Relaxed structures: ZrSiO4

In ZrSiO4, one Zr atom in 6 was replaced by Ni, Zn or Ga. All runs used one cell of 36 atoms, in which the atoms and the lattice relaxed.

ZrSiO4 (I41/amd), relaxed in BEEF-vdW (VASP):
{"group": "I4_1/amd", "origin": 2, "cell": {"a": 6.676, "c": 6.049}, "sites": [["O", "16h", 0, 0.0661, 0.1959], ["Si", "4b", 0, 0.25, 0.375], ["Zr", "4a", 0, 0.25, 0.875]]}

Ni substituting for Zr in ZrSiO4 (I41/amd), 1 in 6, spin-polarized, relaxed in r2SCAN (VASP):
36
Lattice="-6.6025 0 0 0 -6.59 0 -3.3013 -3.295 9.0013" pbc="T T T"
Zr -6.602 -6.591 0.041
Si -3.301 -3.296 0.027
O -4.512 -6.591 0.415
O -2.09 -6.591 0.415
O -4.531 -3.296 1.101
O -2.071 -3.296 1.101
Ni -6.602 -3.296 1.293
Si -3.301 -6.591 1.493
O -6.602 -5.361 1.877
O -6.602 -1.231 1.877
O -3.301 -5.382 2.572
O -3.301 -1.21 2.572
Si -6.602 -6.591 2.961
Zr -3.301 -3.296 2.951
O -7.856 -3.296 3.501
O -5.348 -3.296 3.501
O -7.814 -6.591 4.055
O -5.39 -6.591 4.055
Zr -3.301 -6.591 4.47
Si -6.602 -3.296 4.507
O -3.301 -4.517 4.926
O -3.301 -2.075 4.926
O -6.602 -4.513 5.584
O -6.602 -2.079 5.584
Zr -6.602 -6.591 5.996
Si -3.301 -3.296 5.997
O -8.684 -6.591 6.415
O -4.52 -6.591 6.415
O -8.685 -3.296 7.071
O -4.519 -3.296 7.071
Si -3.301 -6.591 7.48
Zr -6.602 -3.296 7.514
O -6.602 -7.801 7.934
O -6.602 -5.381 7.934
O -3.301 -7.8 8.558
O -3.301 -5.382 8.558

Ni substituting for Zr in ZrSiO4 (I41/amd), 1 in 6, spin-polarized, relaxed in PBEsol (VASP):
36
Lattice="-6.5648 0 0 0 -6.5788 0 -3.2824 -3.2894 9.0344" pbc="T T T"
Zr -6.564 -6.58 0.017
Si -3.282 -3.29 0.012
O -4.491 -6.58 0.409
O -2.073 -6.58 0.409
O -4.52 -3.29 1.111
O -2.044 -3.29 1.111
Ni -6.564 -3.29 1.21
Si -3.282 -6.58 1.504
O -6.564 -5.362 1.864
O -6.564 -1.219 1.864
O -3.282 -5.366 2.592
O -3.282 -1.215 2.592
Si -6.564 -6.58 2.978
Zr -3.282 -3.29 3.019
O -7.844 -3.29 3.539
O -5.285 -3.29 3.539
O -7.774 -6.58 4.081
O -5.354 -6.58 4.081
Zr -3.282 -6.58 4.49
Si -6.564 -3.29 4.519
O -3.282 -4.52 4.952
O -3.282 -2.061 4.952
O -6.564 -4.509 5.623
O -6.564 -2.072 5.623
Zr -6.564 -6.58 6.012
Si -3.282 -3.29 6.022
O -8.628 -6.58 6.425
O -4.5 -6.58 6.425
O -8.633 -3.29 7.111
O -4.495 -3.29 7.111
Si -3.282 -6.58 7.499
Zr -6.564 -3.29 7.53
O -6.564 -7.794 7.954
O -6.564 -5.366 7.954
O -3.282 -7.794 8.59
O -3.282 -5.366 8.59

Ni substituting for Zr in ZrSiO4 (I41/amd), 1 in 6, spin-polarized, relaxed in BEEF-vdW (VASP):
36
Lattice="-6.6528 0 0 0 -6.6581 0 -3.3264 -3.3291 9.1078" pbc="T T T"
Zr -6.652 -6.659 0.03
Si -3.326 -3.33 0.015
O -4.545 -6.659 0.423
O -2.107 -6.659 0.423
O -4.56 -3.33 1.108
O -2.092 -3.33 1.108
Ni -6.652 -3.33 1.245
Si -3.326 -6.659 1.514
O -6.652 -5.442 1.902
O -6.652 -1.219 1.902
O -3.326 -5.438 2.602
O -3.326 -1.222 2.602
Si -6.652 -6.659 3.012
Zr -3.326 -3.33 3.012
O -7.936 -3.33 3.575
O -5.368 -3.33 3.575
O -7.873 -6.659 4.11
O -5.431 -6.659 4.11
Zr -3.326 -6.659 4.532
Si -6.652 -3.33 4.559
O -3.326 -4.567 4.996
O -3.326 -2.094 4.996
O -6.652 -4.559 5.654
O -6.652 -2.102 5.654
Zr -6.652 -6.659 6.067
Si -3.326 -3.33 6.07
O -8.75 -6.659 6.488
O -4.554 -6.659 6.488
O -8.75 -3.33 7.151
O -4.554 -3.33 7.151
Si -3.326 -6.659 7.564
Zr -6.652 -3.33 7.595
O -6.652 -7.881 8.028
O -6.652 -5.437 8.028
O -3.326 -7.892 8.635
O -3.326 -5.427 8.635

Zn substituting for Zr in ZrSiO4 (I41/amd), 1 in 6, spin-polarized, relaxed in r2SCAN (VASP):
{"group": "I-4m2", "cell": {"a": 6.599, "c": 18.101}, "sites": [["O", "8i", 0, 0.1838, 0.4403], ["O", "8i", 0, 0.1848, 0.7726], ["O", "8i", 0, 0.1925, 0.1129], ["O", "8i", 0, 0.314, 0.3087], ["O", "8i", 0, 0.3149, 0.9775], ["O", "8i", 0, 0.3161, 0.6424], ["Si", "2b", 0, 0, 0.5], ["Si", "2c", 0, 0.5, 0.25], ["Si", "4e", 0, 0, 0.1674], ["Si", "4f", 0, 0.5, 0.5823], ["Zn", "2a", 0, 0, 0], ["Zr", "2d", 0, 0.5, 0.75], ["Zr", "4e", 0, 0, 0.3338], ["Zr", "4f", 0, 0.5, 0.0829]]}

Zn substituting for Zr in ZrSiO4 (I41/amd), 1 in 6, spin-polarized, relaxed in PBEsol (VASP):
{"group": "I-4m2", "cell": {"a": 6.595, "c": 18.077}, "sites": [["O", "8i", 0, 0.1841, 0.4396], ["O", "8i", 0, 0.1852, 0.772], ["O", "8i", 0, 0.1938, 0.1127], ["O", "8i", 0, 0.3133, 0.3092], ["O", "8i", 0, 0.3147, 0.9784], ["O", "8i", 0, 0.3158, 0.643], ["Si", "2b", 0, 0, 0.5], ["Si", "2c", 0, 0.5, 0.25], ["Si", "4e", 0, 0, 0.1672], ["Si", "4f", 0, 0.5, 0.5821], ["Zn", "2a", 0, 0, 0], ["Zr", "2d", 0, 0.5, 0.75], ["Zr", "4e", 0, 0, 0.3338], ["Zr", "4f", 0, 0.5, 0.0832]]}

Zn substituting for Zr in ZrSiO4 (I41/amd), 1 in 6, spin-polarized, relaxed in BEEF-vdW (VASP):
{"group": "I-4m2", "cell": {"a": 6.66, "c": 18.28}, "sites": [["O", "8i", 0, 0.1834, 0.4403], ["O", "8i", 0, 0.1847, 0.7725], ["O", "8i", 0, 0.1934, 0.1137], ["O", "8i", 0, 0.3139, 0.3085], ["O", "8i", 0, 0.3164, 0.9774], ["O", "8i", 0, 0.3164, 0.6425], ["Si", "2b", 0, 0, 0.5], ["Si", "2c", 0, 0.5, 0.25], ["Si", "4e", 0, 0, 0.1675], ["Si", "4f", 0, 0.5, 0.5824], ["Zn", "2a", 0, 0, 0], ["Zr", "2d", 0, 0.5, 0.75], ["Zr", "4e", 0, 0, 0.3337], ["Zr", "4f", 0, 0.5, 0.083]]}

Ga substituting for Zr in ZrSiO4 (I41/amd), 1 in 6, spin-polarized, relaxed in r2SCAN (VASP):
{"group": "I-4m2", "cell": {"a": 6.568, "c": 18.055}, "sites": [["Ga", "2a", 0, 0, 0], ["O", "8i", 0, 0.1843, 0.4404], ["O", "8i", 0, 0.1849, 0.7735], ["O", "8i", 0, 0.1881, 0.1089], ["O", "8i", 0, 0.3101, 0.9775], ["O", "8i", 0, 0.3142, 0.309], ["O", "8i", 0, 0.3156, 0.6419], ["Si", "2b", 0, 0, 0.5], ["Si", "2c", 0, 0.5, 0.25], ["Si", "4e", 0, 0, 0.1661], ["Si", "4f", 0, 0.5, 0.5814], ["Zr", "2d", 0, 0.5, 0.75], ["Zr", "4e", 0, 0, 0.3336], ["Zr", "4f", 0, 0.5, 0.0827]]}

Ga substituting for Zr in ZrSiO4 (I41/amd), 1 in 6, spin-polarized, relaxed in PBEsol (VASP):
{"group": "I-4m2", "cell": {"a": 6.567, "c": 18.027}, "sites": [["Ga", "2a", 0, 0, 0], ["O", "8i", 0, 0.1845, 0.4397], ["O", "8i", 0, 0.1852, 0.7729], ["O", "8i", 0, 0.189, 0.1085], ["O", "8i", 0, 0.3103, 0.9782], ["O", "8i", 0, 0.3137, 0.3096], ["O", "8i", 0, 0.3153, 0.6427], ["Si", "2b", 0, 0, 0.5], ["Si", "2c", 0, 0.5, 0.25], ["Si", "4e", 0, 0, 0.1661], ["Si", "4f", 0, 0.5, 0.5814], ["Zr", "2d", 0, 0.5, 0.75], ["Zr", "4e", 0, 0, 0.3336], ["Zr", "4f", 0, 0.5, 0.083]]}

Ga substituting for Zr in ZrSiO4 (I41/amd), 1 in 6, spin-polarized, relaxed in BEEF-vdW (VASP):
{"group": "I-4m2", "cell": {"a": 6.63, "c": 18.216}, "sites": [["Ga", "2a", 0, 0, 0], ["O", "8i", 0, 0.1839, 0.4404], ["O", "8i", 0, 0.1847, 0.7736], ["O", "8i", 0, 0.1885, 0.1092], ["O", "8i", 0, 0.3121, 0.9775], ["O", "8i", 0, 0.3142, 0.3089], ["O", "8i", 0, 0.3158, 0.6421], ["Si", "2b", 0, 0, 0.5], ["Si", "2c", 0, 0.5, 0.25], ["Si", "4e", 0, 0, 0.166], ["Si", "4f", 0, 0.5, 0.5818], ["Zr", "2d", 0, 0.5, 0.75], ["Zr", "4e", 0, 0, 0.3335], ["Zr", "4f", 0, 0.5, 0.0828]]}
